Relaxed structures: Bi3GaS3Te3

In Bi3GaS3Te3, a fraction x of the Te atoms was replaced by Se. Every composition used one cell of 10 atoms with 3 of these sites, and the atoms and the lattice relaxed.

Bi3GaS3Te2Se (Pm), relaxed in rev-vdW-DF2 (Quantum ESPRESSO):
{"group": "Pm", "cell": {"a": 7.06, "b": 4.101, "c": 10.312, "beta": 106.49}, "sites": [["Bi", "1a", 0.6236, 0, 0.8139], ["Bi", "1b", 0.1195, 0.5, 0.825], ["Bi", "1b", 0.869, 0.5, 0.1776], ["Ga", "1a", 0.3486, 0, 0.2392], ["S", "1a", 0.0754, 0, 0.0435], ["S", "1b", 0.2881, 0.5, 0.3467], ["S", "1b", 0.528, 0.5, 0.9801], ["Se", "1a", 0.7171, 0, 0.3156], ["Te", "1a", 0.2128, 0, 0.6379], ["Te", "1b", 0.7179, 0.5, 0.6206]]}

Bi3GaS3TeSe2 (Pm), relaxed in rev-vdW-DF2 (Quantum ESPRESSO):
{"group": "Pm", "cell": {"a": 6.965, "b": 4.062, "c": 10.291, "beta": 105.52}, "sites": [["Bi", "1a", 0.6191, 0, 0.8126], ["Bi", "1b", 0.1229, 0.5, 0.8215], ["Bi", "1b", 0.8693, 0.5, 0.1759], ["Ga", "1a", 0.347, 0, 0.2349], ["S", "1a", 0.0755, 0, 0.0376], ["S", "1b", 0.2809, 0.5, 0.343], ["S", "1b", 0.5228, 0.5, 0.9819], ["Se", "1a", 0.2262, 0, 0.6575], ["Se", "1a", 0.7169, 0, 0.3166], ["Te", "1b", 0.7194, 0.5, 0.6185]]}

Bi3GaS3Se3 (Pm), relaxed in rev-vdW-DF2 (Quantum ESPRESSO):
{"group": "Pm", "cell": {"a": 6.945, "b": 4.025, "c": 9.999, "beta": 106.52}, "sites": [["Bi", "1a", 0.6127, 0, 0.8046], ["Bi", "1b", 0.1144, 0.5, 0.8113], ["Bi", "1b", 0.8734, 0.5, 0.1818], ["Ga", "1a", 0.3535, 0, 0.2382], ["S", "1a", 0.0738, 0, 0.0336], ["S", "1b", 0.2893, 0.5, 0.3501], ["S", "1b", 0.5206, 0.5, 0.9804], ["Se", "1a", 0.2145, 0, 0.6397], ["Se", "1a", 0.7265, 0, 0.3292], ["Se", "1b", 0.7212, 0.5, 0.6311]]}
